Sn2HgO2Cl2 (C2/m)

This crystal was built from Sn2ZnO2Cl2 (C2/m) by replacing Zn by Hg.

We optimised the atoms and lattice with plane-wave r2SCAN+rVV10, keeping the symmetry. We then ran the hybrid HSE06 on the result. For comparison we relaxed it with rVV10.

Computing times, on virtual CPUs of a shared AMD EPYC server
Method | k-points | One run
r2SCAN+rVV10 | 11×11×11 | 2.1 min on 2 CPUs
rVV10 | 11×11×11 | 1.8 min on 2 CPUs
r2SCAN | 11×11×11 | 93 s on 2 CPUs
HSE06 | 6×6×6 | 51 s on 4 CPUs
HISS | 6×6×6 | 44 s on 4 CPUs
One run is the wall time to compute the 7-atom cell from scratch, at fixed geometry with those k-points, plus any analysis of its bands, orbitals and charges, which differs between methods.

A machine-learned potential finds that this structure, once disturbed, distorts and gains at least 7 meV per atom. Spin-orbit coupling is left out of the properties listed below, though the crystal holds Hg.

The crystal is monoclinic (C2/m). Its primitive cell in JSON:
{"lattice_angstrom": [[0.0, -3.7641, 0.0], [-5.9467, 1.8821, 0.3282], [-1.2875, 1.8821, -6.5737]], "species": ["O", "O", "Cl", "Cl", "Hg", "Sn", "Sn"], "fractional": [[0.8035, 0.6618, 0.9453], [0.1965, 0.3382, 0.0547], [0.558, 0.8046, 0.3115], [0.442, 0.1954, 0.6885], [0.0, 0.0, 0.0], [0.8318, 0.4348, 0.2288], [0.1682, 0.5652, 0.7712]]}

Sn has 2 Cl at 3.01 and 3 O at 2.17 to 2.33 Å; Hg has 4 Cl at 2.93 and 2 O at 2.10 Å.

Property | r2SCAN+rVV10 | HSE06 | rVV10
Band gap (eV) | 2.11 | 2.77 | 1.61
Formation energy (eV/atom) | −1.109 | n/a | −1.129
Volume per atom (Å³) | 21.25 | n/a | 21.87
Harmonic-mean electron mass (m_e) | 0.548 | n/a | 0.511
Harmonic-mean hole mass (m_e) | n/a | n/a | 1.12
Highest TO phonon at Γ (cm⁻¹) | 502 | n/a | 464

In r2SCAN+rVV10 the gap is indirect.

At 0 K, r2SCAN+rVV10 finds no imaginary vibration at the zone centre.